Relaxed structures: MgLa3Zn4

Films of MgLa3Zn4 with (10-10) faces were cut to different thicknesses. Each has the bulk's composition, and bare surfaces. Indices refer to the conventional cell of the ordered crystal (R-3m). On the cubic axes of the simpler crystal in which Mg and La aren't told apart, (10-10) is of the type {211}. The in-plane lattice was held at the bulk's, and all atoms relaxed.

MgLa3Zn4 (R-3m), relaxed in PBEsol:
{"group": "R-3m", "cell": {"a": 5.061, "c": 25.482}, "sites": [["La", "3a", 0, 0, 0], ["La", "6c", 0, 0, 0.2441], ["Mg", "3b", 0, 0, 0.5], ["Zn", "6c", 0, 0, 0.1263], ["Zn", "6c", 0, 0, 0.3766]]}

The (10-10) surface of MgLa3Zn4 (R-3m), 4.4 Å film, relaxed in r2SCAN:
24
Lattice="5.123 0 0 0 25.9916 0 0 0 15.9218" pbc="T T F"
La 2.561 8.417 6.17
La 2.561 1.931 6.542
Zn 2.561 11.663 6.489
La 2.561 14.753 6.48
Zn 2.561 18.823 6.729
Mg 2.561 21.837 6.836
Zn 2.561 5.269 6.916
Zn 2.561 24.886 6.996
Zn 0 7.243 7.651
La 0 10.687 7.822
Zn 0 20.528 7.833
Mg 0 4.332 7.961
La 0 17.328 7.961
Zn 0 14.127 8.089
La 0 23.968 8.1
Zn 0 1.42 8.271
Zn 2.561 9.769 8.926
Zn 2.561 3.395 9.006
Mg 2.561 12.819 9.086
Zn 2.561 15.832 9.193
La 2.561 6.733 9.379
La 2.561 19.903 9.442
Zn 2.561 22.992 9.433
La 2.561 0.247 9.752

The (10-10) surface of MgLa3Zn4 (R-3m), 4.4 Å film, relaxed in PBEsol:
24
Lattice="5.0607 0 0 0 25.4823 0 0 0 15.9218" pbc="T T F"
La 2.53 8.33 6.21
Zn 2.53 11.555 6.491
La 2.53 14.647 6.533
La 2.53 1.924 6.612
Zn 2.53 18.276 6.653
Zn 2.53 5.19 6.845
Mg 2.53 21.309 6.813
Zn 2.53 24.377 6.98
Zn 0 7.205 7.663
La 0 10.579 7.836
Zn 0 20.125 7.857
Mg 0 4.247 7.961
La 0 16.988 7.961
Zn 0 13.852 8.065
La 0 23.397 8.086
Zn 0 1.289 8.259
Zn 2.53 9.6 8.941
Zn 2.53 3.304 9.077
Mg 2.53 12.667 9.109
La 2.53 6.57 9.31
Zn 2.53 15.701 9.268
La 2.53 19.329 9.389
Zn 2.53 22.422 9.43
La 2.53 0.165 9.711

The (10-10) surface of MgLa3Zn4 (R-3m), 5.8 Å film, relaxed in r2SCAN:
32
Lattice="5.123 0 0 0 25.9916 0 0 0 17.3828" pbc="T T F"
La 2.561 8.222 6.488
Zn 2.561 11.756 6.54
La 2.561 14.765 6.476
Zn 2.561 18.666 6.927
Mg 2.561 21.429 6.882
La 0 17.193 7.077
Zn 2.561 5.158 7.191
La 2.561 2.075 7.314
Zn 0 13.623 7.52
Zn 2.561 24.959 7.538
La 0 23.473 7.609
La 0 10.609 7.654
Zn 0 20.276 7.876
Zn 0 7.413 8.017
Mg 0 4.564 8.11
Zn 0 0.543 8.469
Zn 2.561 16.785 8.914
Mg 2.561 12.764 9.272
Zn 2.561 9.915 9.366
Zn 2.561 23.044 9.507
La 2.561 6.719 9.729
Zn 0 18.36 9.844
La 2.561 19.846 9.774
Zn 2.561 3.705 9.863
La 0 15.253 10.069
Zn 0 12.17 10.192
La 2.561 0.135 10.306
Mg 0 21.89 10.501
Zn 0 24.653 10.456
Zn 0 5.572 10.842
La 0 2.562 10.907
La 0 9.105 10.895

The (10-10) surface of MgLa3Zn4 (R-3m), 5.8 Å film, relaxed in PBEsol:
32
Lattice="5.0607 0 0 0 25.4823 0 0 0 17.3828" pbc="T T F"
Zn 2.53 11.695 6.546
La 2.53 14.714 6.524
La 2.53 8.22 6.702
Zn 2.53 18.22 6.801
Mg 2.53 21.102 6.76
La 2.53 2.064 7.324
Zn 2.53 5.156 7.327
La 0 16.738 7.281
Zn 2.53 24.433 7.393
La 0 10.366 7.47
Zn 0 13.365 7.487
Zn 0 19.829 7.772
La 0 22.984 7.844
Zn 0 7.154 8.028
Mg 0 4.364 8.16
Zn 0 0.521 8.293
Zn 2.53 16.467 9.09
Mg 2.53 12.624 9.222
Zn 2.53 9.834 9.354
La 2.53 19.487 9.539
Zn 2.53 22.642 9.61
Zn 2.53 3.623 9.896
La 2.53 6.622 9.912
Zn 0 18.037 9.989
La 2.53 0.25 10.102
Zn 0 11.832 10.055
La 0 14.924 10.058
Mg 0 21.368 10.623
Zn 0 24.251 10.582
La 0 8.768 10.68
Zn 0 5.293 10.837
La 0 2.275 10.859

The (10-10) surface of MgLa3Zn4 (R-3m), 7.3 Å film, relaxed in r2SCAN:
40
Lattice="5.123 0 0 0 25.9916 0 0 0 18.8437" pbc="T T F"
Zn 2.561 18.759 6.29
La 2.561 8.371 6.521
La 2.561 2.209 6.564
La 2.561 14.958 6.631
Zn 2.561 24.811 6.595
Mg 2.561 21.761 6.682
Zn 2.561 11.87 6.9
Zn 2.561 5.243 6.953
La 0 17.351 7.512
Zn 0 20.535 7.545
Zn 0 1.039 7.822
Zn 0 13.875 7.774
Mg 0 4.566 8.012
Zn 0 7.649 8.142
La 0 23.686 8.068
La 0 10.811 8.211
La 2.561 19.579 9.173
Zn 2.561 3.35 9.278
La 2.561 0 9.422
Mg 2.561 12.996 9.422
Zn 2.561 16.384 9.386
Zn 2.561 9.608 9.457
Zn 2.561 22.642 9.565
La 2.561 6.412 9.67
La 0 15.18 10.633
Zn 0 18.342 10.701
La 0 2.306 10.776
Mg 0 21.426 10.832
Zn 0 24.953 11.022
Zn 0 12.116 11.07
Zn 0 5.456 11.299
La 0 8.641 11.331
Zn 2.561 14.122 11.944
Zn 2.561 20.749 11.891
Zn 2.561 1.181 12.249
Mg 2.561 4.23 12.162
La 2.561 11.034 12.212
La 2.561 17.621 12.322
La 2.561 23.783 12.28
Zn 2.561 7.232 12.554

The (10-10) surface of MgLa3Zn4 (R-3m), 7.3 Å film, relaxed in PBEsol:
40
Lattice="5.0607 0 0 0 25.4823 0 0 0 18.8437" pbc="T T F"
Zn 2.53 18.317 6.391
La 2.53 8.273 6.515
La 2.53 2.164 6.577
Zn 2.53 24.358 6.63
La 2.53 14.728 6.673
Mg 2.53 21.317 6.747
Zn 2.53 5.184 6.893
Zn 2.53 11.662 6.877
La 0 16.987 7.61
Zn 0 20.13 7.658
Zn 0 1.026 7.827
Zn 0 13.63 7.832
Mg 0 4.406 7.998
Zn 0 7.452 8.099
La 0 23.244 8.092
La 0 10.591 8.18
La 2.53 19.169 9.243
Zn 2.53 3.271 9.275
La 2.53 0 9.422
Zn 2.53 9.455 9.415
Mg 2.53 12.741 9.422
Zn 2.53 16.028 9.429
La 2.53 6.313 9.6
Zn 2.53 22.211 9.569
La 0 14.891 10.663
Zn 0 18.03 10.744
La 0 2.238 10.752
Mg 0 21.076 10.846
Zn 0 11.852 11.012
Zn 0 24.456 11.017
Zn 0 5.352 11.185
La 0 8.495 11.234
Zn 2.53 13.821 11.967
Zn 2.53 20.298 11.95
Mg 2.53 4.165 12.097
Zn 2.53 1.125 12.214
La 2.53 10.754 12.171
La 2.53 17.209 12.329
La 2.53 23.318 12.267
Zn 2.53 7.165 12.453
